HfNi2As2 (P-3m1)

The starting structure is a calculated one from the Alexandria database (agm002225892).

How was it computed?
The geometry is from r2SCAN (our DFT code, 500 eV cutoff) under symmetry constraints. Single-point runs followed with the hybrid HSE06 (our DFT code). Values from PBEsol (our DFT code) and the machine-learned potential MACE-MPA-0 follow a separate relaxation.

Computing times, on virtual CPUs of a shared AMD EPYC server
Method | k-points | One run
r2SCAN (our DFT code) | 12×12×7 | 57 s on 1 CPU
r2SCAN (VASP) | 12×12×7 | not given
PBEsol (our DFT code) | 12×12×7 | 35 s on 1 CPU
MS1 (VASP) | 12×12×7 | not given
r2SCAN+rVV10 (our DFT code) | 12×12×7 | 37 s on 1 CPU
HSE06 (our DFT code) | 11×11×7 | 50 s on 8 CPUs
HISS (our DFT code) | 11×11×7 | 40 s on 8 CPUs
MACE-MPA-0 | n/a | under 1 s on 1 CPU
PBEsol+DMFT (w2dynamics) | 10×10×6 | not given
One run is the wall time to compute the 5-atom cell from scratch, at fixed geometry with those k-points, plus any analysis of its bands, orbitals and charges, which differs between methods. DMFT's k-points and times are for primitive cells, which can have fewer atoms, and one run covers its bands and all the iterations of its loop.

The properties listed below are for a state with no moment on Ni. HSE06 tends to make a metal's bands too wide and its moments too large, so a GGA is often nearer to measurement. The density of states is a broadened average over interpolated bands, and can be 20% or more from the value at the Fermi level itself.

Where are the atoms?
data_HfNi2As2
_symmetry_space_group_name_H-M 'P-3m1'
_symmetry_Int_Tables_number 164
_cell_length_a 3.935
_cell_length_b 3.935
_cell_length_c 5.897
_cell_angle_alpha 90
_cell_angle_beta 90
_cell_angle_gamma 120
loop_
_atom_site_label
_atom_site_fract_x
_atom_site_fract_y
_atom_site_fract_z
Ni1 0.3333 0.6667 0.3233
As1 0.6667 0.3333 0.2714
Hf1 0 0 0

What does the calculation predict?
Property | Method and value
Formation energy (eV/atom) | r2SCAN gives −0.632, PBEsol gives −0.604, MACE-MPA-0 gives −0.601
Volume per atom (Å³) | r2SCAN gives 15.82, PBEsol gives 15.54, MACE-MPA-0 gives 16.05
Bulk modulus (GPa) | MACE-MPA-0 gives 139
Density of states at E_F (states/eV per atom) | r2SCAN gives 0.55, HSE06 gives 0.37, PBEsol gives 0.57
Highest phonon at Γ (cm⁻¹) | PBEsol gives 294, MACE-MPA-0 gives 258

It has no band gap in r2SCAN. It has none in HSE06 or HISS either. Dynamical mean-field theory (PBEsol+DMFT in w2dynamics; U = 8.5 eV and J = 0.93 eV on Ni d; a static U of 2 eV on As p) describes the paramagnet at 600 K. Such results depend on U and J, and some true Mott insulators stay metals. The paramagnet is a Fermi liquid. It has a mass enhancement of 1.2 and no large unscreened d moment.

What is known of its stability?
At 0 K, PBEsol finds almost no stiffness against one strain.